Relaxed structures: Ga2Al2In3P7

In Ga2Al2In3P7, every In atom was replaced by B or Sb. Each began in the structure of Ga2Al2In3P7, and the atoms and the lattice relaxed within its symmetry.

Ga2Al2In3P7 (Imm2), relaxed in PBEsol:
{"group": "Imm2", "cell": {"a": 3.977, "b": 27.872, "c": 5.634}, "sites": [["Al", "4d", 0, 0.0717, 0.9976], ["Ga", "4d", 0, 0.215, 0.0033], ["In", "2b", 0, 0.5, 0.9986], ["In", "4d", 0, 0.3541, 0.0008], ["P", "2a", 0, 0, 0.2246], ["P", "4d", 0, 0.1432, 0.226], ["P", "4d", 0, 0.2808, 0.2685], ["P", "4d", 0, 0.4273, 0.2672]]}

Ga2Al2In3P7 (Imm2), relaxed in PBE0:
{"group": "Imm2", "cell": {"a": 3.983, "b": 27.931, "c": 5.659}, "sites": [["Al", "4d", 0, 0.0716, 0.9978], ["Ga", "4d", 0, 0.2149, 0.0034], ["In", "2b", 0, 0.5, 0.9987], ["In", "4d", 0, 0.3544, 0.0007], ["P", "2a", 0, 0, 0.2249], ["P", "4d", 0, 0.1429, 0.2263], ["P", "4d", 0, 0.281, 0.2674], ["P", "4d", 0, 0.4274, 0.2676]]}

Ga2Al2B3P7 (Imm2), relaxed in r2SCAN:
{"group": "Imm2", "cell": {"a": 3.543, "b": 24.8, "c": 5.206}, "sites": [["Al", "4d", 0, 0.4285, 0.001], ["B", "2a", 0, 0, 0.9994], ["B", "4d", 0, 0.1377, 0.9965], ["Ga", "4d", 0, 0.2859, 0.9982], ["P", "2b", 0, 0.5, 0.7101], ["P", "4d", 0, 0.0688, 0.7908], ["P", "4d", 0, 0.2035, 0.7778], ["P", "4d", 0, 0.3573, 0.706]]}

Ga2Al2B3P7 (Imm2), relaxed in PBE0:
{"group": "Imm2", "cell": {"a": 3.529, "b": 24.764, "c": 5.206}, "sites": [["Al", "4d", 0, 0.0714, 0.9991], ["B", "2b", 0, 0.5, 0.0001], ["B", "4d", 0, 0.3626, 0.003], ["Ga", "4d", 0, 0.2141, 0.0025], ["P", "2a", 0, 0, 0.2908], ["P", "4d", 0, 0.1426, 0.2952], ["P", "4d", 0, 0.2969, 0.2214], ["P", "4d", 0, 0.4313, 0.2084]]}

Ga2Al2B3P7 (Imm2), relaxed in HSE06:
{"group": "Imm2", "cell": {"a": 3.534, "b": 24.768, "c": 5.205}, "sites": [["Al", "4d", 0, 0.0714, 0.999], ["B", "2b", 0, 0.5, 0.0002], ["B", "4d", 0, 0.3627, 0.003], ["Ga", "4d", 0, 0.2141, 0.0024], ["P", "2a", 0, 0, 0.291], ["P", "4d", 0, 0.1425, 0.2954], ["P", "4d", 0, 0.297, 0.2212], ["P", "4d", 0, 0.4314, 0.2084]]}

Ga2Al2Sb3P7 (Imm2), unstable to distortion according to a learned potential, relaxed in r2SCAN:
{"group": "Imm2", "cell": {"a": 3.893, "b": 27.722, "c": 6.113}, "sites": [["Al", "4d", 0, 0.4239, 0.0559], ["Ga", "4d", 0, 0.2818, 0.9133], ["P", "2b", 0, 0.5, 0.8752], ["P", "4d", 0, 0.0795, 0.7771], ["P", "4d", 0, 0.2263, 0.6205], ["P", "4d", 0, 0.3638, 0.7784], ["Sb", "2a", 0, 0, 0.0717], ["Sb", "4d", 0, 0.1571, 0.0063]]}

Ga2Al2Sb3P7 (Imm2), unstable to distortion according to a learned potential, relaxed in HSE06:
{"group": "Imm2", "cell": {"a": 3.897, "b": 27.607, "c": 6.118}, "sites": [["Al", "4d", 0, 0.4234, 0.9433], ["Ga", "4d", 0, 0.2812, 0.0897], ["P", "2b", 0, 0.5, 0.1252], ["P", "4d", 0, 0.0796, 0.2212], ["P", "4d", 0, 0.2254, 0.3817], ["P", "4d", 0, 0.364, 0.2239], ["Sb", "2a", 0, 0, 0.9245], ["Sb", "4d", 0, 0.1573, 0.9904]]}
